Relaxed structures: Al3NSb2

Biaxial strain was applied to Al3NSb2 in the (0001) plane. Positive strain is tensile. The atoms and the rest of the lattice relaxed, so that the only stress is the imposed one.

Al3NSb2 (P3m1), relaxed in PBE (VASP):
{"group": "P3m1", "cell": {"a": 3.974, "c": 10.069}, "sites": [["Al", "1a", 0, 0, 0.7262], ["Al", "1b", "1/3", "2/3", 0.9523], ["Al", "1c", "2/3", "1/3", 0.3375], ["N", "1a", 0, 0, 0.9122], ["Sb", "1b", "1/3", "2/3", 0.2202], ["Sb", "1c", "2/3", "1/3", 0.6015]]}

Al3NSb2 (P3m1), -1.2% biaxial strain in the (0001) plane, relaxed in PBE (VASP):
{"group": "P3m1", "cell": {"a": 3.926, "c": 10.147}, "sites": [["Al", "1a", 0, 0, 0.7277], ["Al", "1b", "1/3", "2/3", 0.9517], ["Al", "1c", "2/3", "1/3", 0.339], ["N", "1a", 0, 0, 0.9124], ["Sb", "1b", "1/3", "2/3", 0.2184], ["Sb", "1c", "2/3", "1/3", 0.6008]]}

Al3NSb2 (P3m1), -2.4% biaxial strain in the (0001) plane, relaxed in PBE (VASP):
{"group": "P3m1", "cell": {"a": 3.879, "c": 10.231}, "sites": [["Al", "1a", 0, 0, 0.7297], ["Al", "1b", "1/3", "2/3", 0.9507], ["Al", "1c", "2/3", "1/3", 0.3404], ["N", "1a", 0, 0, 0.9129], ["Sb", "1b", "1/3", "2/3", 0.2162], ["Sb", "1c", "2/3", "1/3", 0.6001]]}

Al3NSb2 (P3m1), -3.6% biaxial strain in the (0001) plane, relaxed in PBE (VASP):
{"group": "P3m1", "cell": {"a": 3.831, "c": 10.324}, "sites": [["Al", "1a", 0, 0, 0.7323], ["Al", "1b", "1/3", "2/3", 0.9494], ["Al", "1c", "2/3", "1/3", 0.3417], ["N", "1a", 0, 0, 0.9137], ["Sb", "1b", "1/3", "2/3", 0.2138], ["Sb", "1c", "2/3", "1/3", 0.5991]]}

Al3NSb2 (P3m1), -3.6% biaxial strain in the (0001) plane, other dimensions held, relaxed in PBE (VASP):
{"group": "P3m1", "cell": {"a": 3.831, "c": 10.062}, "sites": [["Al", "1a", 0, 0, 0.7311], ["Al", "1b", "1/3", "2/3", 0.9493], ["Al", "1c", "2/3", "1/3", 0.3403], ["N", "1a", 0, 0, 0.9158], ["Sb", "1b", "1/3", "2/3", 0.214], ["Sb", "1c", "2/3", "1/3", 0.5995]]}
